Computed properties of Mg5CdY8Ag2 (I4/mmm)

Mg5CdY8Ag2 was modelled from Mg3La4Ag (P4/mmm) by replacing La by Y, then replacing 16.7% of the Mg by Cd in an ordered pattern.

Method
We optimised the atoms and lattice with plane-wave r2SCAN in VASP, keeping the symmetry. We then ran SG4 (VASP) on the result. For comparison we relaxed it with PBEsol (VASP) and the machine-learned potential PET-MAD-S 1.6.

Computing times, on virtual CPUs of a shared Intel Xeon server
Method | k-points | One run
r2SCAN (VASP) | 6×6×6 | 3.9 min on 16 CPUs
PBEsol (VASP) | 6×6×6 | 3.1 min on 12 CPUs
SG4 (VASP) | 6×6×6 | 14 min on 2 CPUs
PET-MAD-S 1.6 | n/a | under 1 s on 1 CPU
One run is the wall time to compute the 16-atom cell from scratch, at fixed geometry with those k-points, plus any analysis of its bands, orbitals and charges, which differs between methods.

SG4 is a GGA for solids, built on the semiclassical atom's expansion to fourth order. The density of states is a broadened average over interpolated bands, and can be 20% or more from the value at the Fermi level itself.

Structure
data_Mg5CdY8Ag2
_symmetry_space_group_name_H-M 'I4/mmm'
_symmetry_Int_Tables_number 139
_cell_length_a 5.296
_cell_length_b 5.296
_cell_length_c 30.084
_cell_angle_alpha 90
_cell_angle_beta 90
_cell_angle_gamma 90
loop_
_atom_site_label
_atom_site_fract_x
_atom_site_fract_y
_atom_site_fract_z
Cd1 0 0 0
Mg1 0 0 0.5
Mg2 0 0 0.1272
Mg3 0 0 0.3734
Ag1 0 0 0.2498
Y1 0 0.5 0.0634
Y2 0 0.5 0.1923

Properties
Method | Formation energy (eV/atom) | Volume per atom (Å³) | Bulk modulus (GPa) | Density of states within 0.4 eV of E_F (states/eV per atom)
r2SCAN | −0.216 | 26.37 | n/a | 0.86
PBEsol | −0.189 | 25.27 | n/a | 0.98
PET-MAD-S 1.6 | −0.210 | 26.44 | 47 | n/a
SG4 | n/a | n/a | n/a | 0.99

It has no band gap in r2SCAN, and the states at the Fermi level are mainly Y d.

Stability
At 0 K, PET-MAD-S 1.6 finds no imaginary vibration in a supercell of 64 atoms.